Orthorhombic RuNi3B4 from first principles

RuNi3B4 was derived from FeNi3B4 (Amm2; itself made from NiB by substitution) by replacing Fe by Ru.

How was it computed?
Structure relaxed by PBEsol in a DFT program. Relaxed separately: the machine-learned potential SevenNet-l3i5.

Computing times, on virtual CPUs of a shared Intel Xeon (Granite Rapids) server
Method | k-points | One run
PBEsol | 6×14×14 | 1.7 min on 2 CPUs
SevenNet-l3i5 | n/a | 1 s on 1 CPU
One run is the wall time to compute the 8-atom cell from scratch, at fixed geometry with those k-points, plus any analysis of its bands, orbitals and charges, which differs between methods.

The density of states is a broadened average over interpolated bands, and can be 20% or more from the value at the Fermi level itself. The properties listed below are for a state with no moment on Ni.

What does the calculation predict?
Formation energy (eV/atom): PBEsol gives −0.295, SevenNet-l3i5 gives −0.250
Volume per atom (Å³): PBEsol gives 8.31, SevenNet-l3i5 gives 8.54
Bulk modulus (GPa): SevenNet-l3i5 gives 311
Density of states at E_F (states/eV per atom): PBEsol gives 0.54

It has no band gap in PBEsol, and the states at the Fermi level are mainly Ni d and Ru d.

What is known of its stability?
At 0 K, SevenNet-l3i5 finds no imaginary vibration in a supercell of 64 atoms.

Where are the atoms?
The crystal is orthorhombic (Amm2). Its primitive cell in POSCAR format:
RuNi3B4
1.0
6.1253 0 0
0 1.4668 3.7009
0 -1.4668 3.7009
B Ru Ni
4 1 3
Direct
0.2422 0.5672 0.5672
0.5 0.4275 0.4275
0.7578 0.5672 0.5672
0 0.4334 0.4334
0.5 0.1438 0.1438
0.2358 0.8566 0.8566
0.7642 0.8566 0.8566
0 0.148 0.148